Relaxed structures: Li2Cr3TeO8

In Li2Cr3TeO8, one Cr atom in 6 was replaced by Mn, In or W. All runs used one cell of 28 atoms, in which the atoms and the lattice relaxed.

Li2Cr3TeO8 (R-3m), spin-polarized, relaxed in PBEsol (VASP):
{"group": "R-3m", "cell": {"a": 5.872, "c": 15.156}, "sites": [["Cr", "9e", 0, 0.5, 0], ["Li", "6c", 0, 0, 0.127], ["O", "6c", 0, 0, 0.2658], ["O", "18h", 0.0262, 0.5131, 0.2593], ["Te", "3b", 0, 0, 0.5]]}

Mn substituting for Cr in Li2Cr3TeO8 (R-3m), 1 in 6, spin-polarized, relaxed in PBEsol (VASP):
{"group": "C2/m", "cell": {"a": 10.139, "b": 5.88, "c": 10.684, "beta": 107.46}, "sites": [["Cr", "2b", 0, 0.5, 0], ["Cr", "4e", 0.25, 0.25, 0], ["Cr", "4f", 0.25, 0.25, 0.5], ["Li", "4i", 0.0593, 0, 0.1833], ["Li", "4i", 0.0682, 0.5, 0.6954], ["Mn", "2c", 0, 0, 0.5], ["O", "4i", 0.1297, 0, 0.4041], ["O", "4i", 0.1354, 0.5, 0.8995], ["O", "4i", 0.141, 0.5, 0.3966], ["O", "4i", 0.1457, 0, 0.8863], ["O", "8j", 0.123, 0.2685, 0.1071], ["O", "8j", 0.1362, 0.2325, 0.6222], ["Te", "4i", 0.2457, 0.5, 0.2501]]}

In substituting for Cr in Li2Cr3TeO8 (R-3m), 1 in 6, spin-polarized, relaxed in PBEsol (VASP):
{"group": "C2/m", "cell": {"a": 10.401, "b": 5.887, "c": 10.7, "beta": 107.32}, "sites": [["Cr", "2b", 0, 0.5, 0], ["Cr", "4e", 0.25, 0.25, 0], ["Cr", "4f", 0.25, 0.25, 0.5], ["In", "2c", 0, 0, 0.5], ["Li", "4i", 0.0593, 0, 0.1843], ["Li", "4i", 0.0758, 0.5, 0.7008], ["O", "4i", 0.1358, 0.5, 0.901], ["O", "4i", 0.1411, 0.5, 0.3998], ["O", "4i", 0.1411, 0, 0.3956], ["O", "4i", 0.1506, 0, 0.8837], ["O", "8j", 0.122, 0.267, 0.104], ["O", "8j", 0.1455, 0.2366, 0.6283], ["Te", "4i", 0.2384, 0.5, 0.2475]]}

W substituting for Cr in Li2Cr3TeO8 (R-3m), 1 in 6, spin-polarized, relaxed in PBEsol (VASP):
{"group": "C2/m", "cell": {"a": 10.132, "b": 5.903, "c": 10.862, "beta": 106.13}, "sites": [["Cr", "2b", 0, 0.5, 0], ["Cr", "4e", 0.25, 0.25, 0], ["Cr", "4f", 0.25, 0.25, 0.5], ["Li", "4i", 0.0561, 0, 0.1765], ["Li", "4i", 0.0595, 0.5, 0.6875], ["O", "4i", 0.137, 0.5, 0.9023], ["O", "4i", 0.1372, 0, 0.3967], ["O", "4i", 0.1427, 0, 0.8968], ["O", "4i", 0.1435, 0.5, 0.3926], ["O", "8j", 0.1178, 0.2324, 0.6083], ["O", "8j", 0.1238, 0.2738, 0.1141], ["Te", "4i", 0.2423, 0.5, 0.2396], ["W", "2c", 0, 0, 0.5]]}
